Computed properties of Fe4MnPd3 (P4/mmm)

Fe4MnPd3 was modelled from Fe4CoNi3 (P4/mmm; itself made from NiFe by substitution) by replacing Ni by Pd, then replacing Co by Mn.

Structure relaxed by r2SCAN in our DFT code. Also run on that structure: the hybrid HSE06 (our DFT code). Relaxed separately: PBEsol (our DFT code) and the machine-learned potential PET-OMat-S.

Computing times, on virtual CPUs of a shared Intel Xeon server
Method | k-points | One run
r2SCAN (our DFT code) | 15×15×3 | 2.7 min on 1 CPU
r2SCAN (VASP) | 15×15×3 | not given
PBEsol (our DFT code) | 15×15×3 | 2.8 min on 1 CPU
HSE06 (our DFT code) | 12×12×3 | 75 s on 16 CPUs
HISS (our DFT code) | 12×12×3 | 75 s on 16 CPUs
PET-OMat-S | n/a | 1.5 s on 1 CPU
PBEsol+DMFT (w2dynamics) | 14×14×2 | not given
One run is the wall time to compute the 8-atom cell from scratch, at fixed geometry with those k-points, plus any analysis of its bands, orbitals and charges, which differs between methods. DMFT's k-points and times are for primitive cells, which can have fewer atoms, and one run covers its bands and all the iterations of its loop.

r2SCAN tends to overstate a metal's moments. The formation energy's elemental references include antiferromagnetic fcc Mn. HSE06 tends to make a metal's bands too wide and its moments too large, so a GGA is often nearer to measurement. The density of states is a broadened average over interpolated bands, and can be 20% or more from the value at the Fermi level itself. The spins were started parallel, and another order may lie lower.

data_Fe4MnPd3
_symmetry_space_group_name_H-M 'P4/mmm'
_symmetry_Int_Tables_number 123
_cell_length_a 2.714
_cell_length_b 2.714
_cell_length_c 14.761
_cell_angle_alpha 90
_cell_angle_beta 90
_cell_angle_gamma 90
loop_
_atom_site_label
_atom_site_fract_x
_atom_site_fract_y
_atom_site_fract_z
Fe1 0 0 0.3774
Fe2 0 0 0.1264
Mn1 0.5 0.5 0.5
Pd1 0.5 0.5 0.2523
Pd2 0.5 0.5 0

Formation energy (eV/atom): r2SCAN gives −0.072, PBEsol gives 0.076, PET-OMat-S gives −0.012
Spin moment per atom (μB): r2SCAN gives 2.11, HSE06 gives 2.20, PBEsol gives 1.93
Volume per atom (Å³): r2SCAN gives 13.59, PBEsol gives 12.96, PET-OMat-S gives 12.74
Bulk modulus (GPa): PET-OMat-S gives 173
Density of states at E_F (states/eV per atom): r2SCAN gives 0.57, HSE06 gives 0.41, PBEsol gives 0.74

It has no band gap in r2SCAN, and the states at the Fermi level are mainly Fe d. It has none in HSE06 or HISS either. Dynamical mean-field theory (PBEsol+DMFT in w2dynamics; U = 6.6 eV and J = 0.82 eV on Fe d; U = 6 eV and J = 0.76 eV on Mn d; U = 5.1 eV and J = 0.7 eV on Pd d) describes the paramagnet at 600 K. Such results depend on U and J. The paramagnet is a metal whose carriers scatter off the localised d electrons of Mn, so no mass enhancement is given. It has unscreened d moments of up to 3.4 μB.

At 0 K, PET-OMat-S finds no imaginary vibration at the zone centre.